Relaxed structures: FeCo3PdNi3

A uniaxial stress strained FeCo3PdNi3 along [001]. Positive strain is tensile. The atoms and the rest of the lattice relaxed, so that the only stress is the imposed one.

FeCo3PdNi3 (P-4m2), -2.4% uniaxial strain along [001], spin-polarized, relaxed in PBEsol (VASP):
{"group": "P-4m2", "cell": {"a": 3.577, "c": 6.873}, "sites": [["Co", "1b", 0.5, 0.5, 0], ["Co", "2g", 0, 0.5, 0.2378], ["Fe", "1a", 0, 0, 0], ["Ni", "1c", 0.5, 0.5, 0.5], ["Ni", "2g", 0, 0.5, 0.7581], ["Pd", "1d", 0, 0, 0.5]]}

FeCo3PdNi3 (P-4m2), -1.2% uniaxial strain along [001], spin-polarized, relaxed in PBEsol (VASP):
{"group": "P-4m2", "cell": {"a": 3.56, "c": 6.957}, "sites": [["Co", "1b", 0.5, 0.5, 0], ["Co", "2g", 0, 0.5, 0.2384], ["Fe", "1a", 0, 0, 0], ["Ni", "1c", 0.5, 0.5, 0.5], ["Ni", "2g", 0, 0.5, 0.7582], ["Pd", "1d", 0, 0, 0.5]]}

FeCo3PdNi3 (P-4m2), +1.2% uniaxial strain along [001], spin-polarized, relaxed in PBEsol (VASP):
{"group": "P-4m2", "cell": {"a": 3.528, "c": 7.126}, "sites": [["Co", "1b", 0.5, 0.5, 0], ["Co", "2g", 0, 0.5, 0.2396], ["Fe", "1a", 0, 0, 0], ["Ni", "1c", 0.5, 0.5, 0.5], ["Ni", "2g", 0, 0.5, 0.7584], ["Pd", "1d", 0, 0, 0.5]]}

FeCo3PdNi3 (P-4m2), +2.4% uniaxial strain along [001], spin-polarized, relaxed in PBEsol (VASP):
{"group": "P-4m2", "cell": {"a": 3.513, "c": 7.211}, "sites": [["Co", "1b", 0.5, 0.5, 0], ["Co", "2g", 0, 0.5, 0.2401], ["Fe", "1a", 0, 0, 0], ["Ni", "1c", 0.5, 0.5, 0.5], ["Ni", "2g", 0, 0.5, 0.7587], ["Pd", "1d", 0, 0, 0.5]]}

FeCo3PdNi3 (P-4m2), +2.4% uniaxial strain along [001], other dimensions held, spin-polarized, relaxed in PBEsol (VASP):
{"group": "P-4m2", "cell": {"a": 3.543, "c": 7.211}, "sites": [["Co", "1b", 0.5, 0.5, 0], ["Co", "2g", 0, 0.5, 0.2397], ["Fe", "1a", 0, 0, 0], ["Ni", "1c", 0.5, 0.5, 0.5], ["Ni", "2g", 0, 0.5, 0.7585], ["Pd", "1d", 0, 0, 0.5]]}
